Mg4SnZnO6 (P2/m)

The starting structure is that of Mg2ZnO3 (P-3m1), with half of the Zn replaced by Sn in one ordered arrangement.

We optimised the atoms and lattice with plane-wave PBEsol in VASP, keeping the symmetry. We then ran the hybrid HSE06@PBE (GPAW) on the result. For comparison we relaxed it with the machine-learned potential SevenNet-l3i5.

Computing times, on virtual CPUs of a shared server
Method | k-points | One run
PBEsol (VASP) | 5×8×3 | not given
mBJ (VASP) | 5×8×3 | not given
HSE06@PBE (GPAW) | 3×4×2 | 3 min on 4 CPUs
SevenNet-l3i5 | n/a | under 1 s on 1 CPU
One run is the wall time to compute the 12-atom cell from scratch, at fixed geometry with those k-points, plus any analysis of its bands, orbitals and charges, which differs between methods.

A machine-learned potential finds that this structure, once disturbed, distorts and gains at least 27 meV per atom. The HSE06@PBE k-mesh misses a band edge, which was reached by a step of 0.16 eV along the PBEsol bands.

The crystal is monoclinic (P2/m). Its primitive cell in fractional coordinates:
a, b, c = 5.349, 3.057, 7.766 Å; α, β, γ = 90°, 90.87°, 90°
O 0.1393 0.5 0.1797
O 0.3291 0 0.7916
O 0 0 0.5
O 0.6709 0 0.2084
O 0.8607 0.5 0.8203
O 0.5 0.5 0.5
Mg 0.1681 0.5 0.6551
Mg 0.3299 0 0.3451
Mg 0.6701 0 0.6549
Mg 0.8319 0.5 0.3449
Zn 0 0 0
Sn 0.5 0.5 0

Property | Method and value
Band gap (eV) | PBEsol gives 0.92, HSE06@PBE gives 1.54
Formation energy (eV/atom) | PBEsol gives −2.147, SevenNet-l3i5 gives −2.033
Volume per atom (Å³) | PBEsol gives 10.58, SevenNet-l3i5 gives 11.00
Bulk modulus (GPa) | SevenNet-l3i5 gives 119
Harmonic-mean electron mass (m_e) | PBEsol gives 0.530
Harmonic-mean hole mass (m_e) | PBEsol gives 1.65

In PBEsol the gap is indirect; the valence edge is mainly O p and Sn s; the conduction edge is mainly Sn p and O p.

At 0 K, SevenNet-l3i5 finds it unstable, with imaginary vibration at the zone centre (down to 96i cm⁻¹).